LiTlO2 (P3m1)

The starting structure is a calculated one from the Alexandria database (agm003093874).

Method
VASP relaxed the cell in PBEsol, with PBE PAW potentials (Li_sv, O, Tl_d), a 520 eV cutoff, Gaussian smearing of 0.02 eV. That geometry also served for the hybrid HSE06 (VASP). A copy was also relaxed with the machine-learned potential PET-OMAD-S and r2SCAN (VASP).

Computing times, on virtual CPUs of a shared Intel Xeon server
Method | k-points | One run
PBEsol (VASP) | 9×9×5 | 16 s on 1 CPU
r2SCAN (VASP) | 9×9×5 | 50 s on 1 CPU
mTASK (VASP) | 9×9×5 | 56 s on 1 CPU
B1WC (VASP) | 5×5×3 | 2.1 min on 1 CPU
HSE06 (VASP) | 5×5×3 | 2.6 min on 1 CPU
RPA@r2SCAN (VASP) | n/a | 17 min on 8 CPUs
PET-OMAD-S | n/a | under 1 s on 1 CPU
One run is the wall time to compute the 4-atom cell from scratch, at fixed geometry with those k-points, plus any analysis of its bands, orbitals and charges, which differs between methods. The RPA's time for a cell covers about twenty starts of its program, on the primitive cell and several k-meshes, which count as one run.

Spin-orbit coupling is left out of the properties listed below, though the crystal holds Tl.

Structure
The crystal is trigonal (P3m1). Its primitive cell in POSCAR format:
LiTlO2
1.0
3.3461 0 0
-1.673 2.8978 0
0 0 5.3117
Li O Tl
1 2 1
Direct
0 0 0.9992
0 0 0.6461
0.6667 0.3333 0.1798
0.3333 0.6667 0.4385

Li has 4 O at 1.88 to 2.16 Å; Tl has 6 O at 2.22 to 2.37 Å.

Properties
Property | Method and value
Band gap (eV) | PBEsol gives 0.93, HSE06 gives 2.13, r2SCAN gives 1.29
Formation energy (eV/atom) | PBEsol gives −1.215, r2SCAN gives −1.293
Volume per atom (Å³) | PBEsol gives 12.88, PET-OMAD-S gives 12.86, r2SCAN gives 12.89
Bulk modulus (GPa) | PBEsol gives 89, PET-OMAD-S gives 89
Harmonic-mean electron mass (m_e) | PBEsol gives 0.288, r2SCAN gives 0.310
Harmonic-mean hole mass (m_e) | PBEsol gives 0.98, r2SCAN gives 1.02
Shear modulus (GPa) | PBEsol gives 28, PET-OMAD-S gives 29

In PBEsol the gap is indirect; the valence edge is mainly O p. mTASK in the program VASP disagrees on the harmonic-mean electron mass, giving 0.440 m_e.

Stability
At 0 K, PBEsol finds no imaginary vibration at the zone centre. The RPA's numerical error is about 5 meV per atom in a crystal with a clear gap and 15 in one without, or at times three times that, so it doesn't resolve smaller differences. In RPA@r2SCAN (VASP), at the PBEsol geometry and so with some strain energy, this crystal's formation energy from the elements is −1.282 eV/atom.